Cu6MgGe (Cmmm)

This crystal was derived from Ni6InGe (P4/mmm) by replacing Ni by Cu, then replacing In by Mg, then rearranging the Ge and Mg atoms into a pattern of space group Cmmm.

Structure relaxed by r2SCAN in our DFT code. Also run on that structure: the hybrid HSE06 (our DFT code). Relaxed separately: the machine-learned potential PET-OMat-S.

Computing times, on virtual CPUs of a shared AMD EPYC server
Method | k-points | One run
r2SCAN (our DFT code) | 6×5×6 | 2.4 min on 2 CPUs
r2SCAN (VASP) | 6×5×6 | not given
MS-B86bl (VASP) | 6×5×6 | not given
r2SCAN (our DFT code, second run) | 6×5×6 | 1.9 min on 8 CPUs
HSE06 (our DFT code) | 6×5×6 | 89 s on 16 CPUs
PET-OMat-S | n/a | under 1 s on 1 CPU
One run is the wall time to compute the 24-atom cell from scratch, at fixed geometry with those k-points, plus any analysis of its bands, orbitals and charges, which differs between methods.

HSE06 tends to make a metal's bands too wide and its moments too large, so a GGA is often nearer to measurement. The density of states is a broadened average over interpolated bands, and can be 20% or more from the value at the Fermi level itself.

data_Cu6MgGe
_symmetry_space_group_name_H-M 'Cmmm'
_symmetry_Int_Tables_number 65
_cell_length_a 5.316
_cell_length_b 15.986
_cell_length_c 7.108
_cell_angle_alpha 90
_cell_angle_beta 90
_cell_angle_gamma 90
loop_
_atom_site_label
_atom_site_fract_x
_atom_site_fract_y
_atom_site_fract_z
Cu1 0 0.1654 0
Cu2 0 0.5 0
Cu3 0 0.1637 0.5
Cu4 0 0.5 0.5
Cu5 0.25 0.0835 0.2452
Cu6 0.25 0.25 0.2682
Ge1 0 0.3419 0.5
Mg1 0 0 0.5
Mg2 0 0.3256 0
Ge2 0 0 0

Formation energy (eV/atom): r2SCAN gives 0.000, PET-OMat-S gives −0.025
Volume per atom (Å³): r2SCAN gives 12.58, PET-OMat-S gives 12.99
Bulk modulus (GPa): PET-OMat-S gives 110
Density of states within 0.4 eV of E_F (states/eV per atom): r2SCAN gives 0.25, HSE06 gives 0.19

It has no band gap in r2SCAN. It has none in HSE06 either.

At 0 K, PET-OMat-S finds no imaginary vibration in a supercell of 48 atoms. In r2SCAN another ordering, of space group Cmmm, lies 8 meV/atom lower.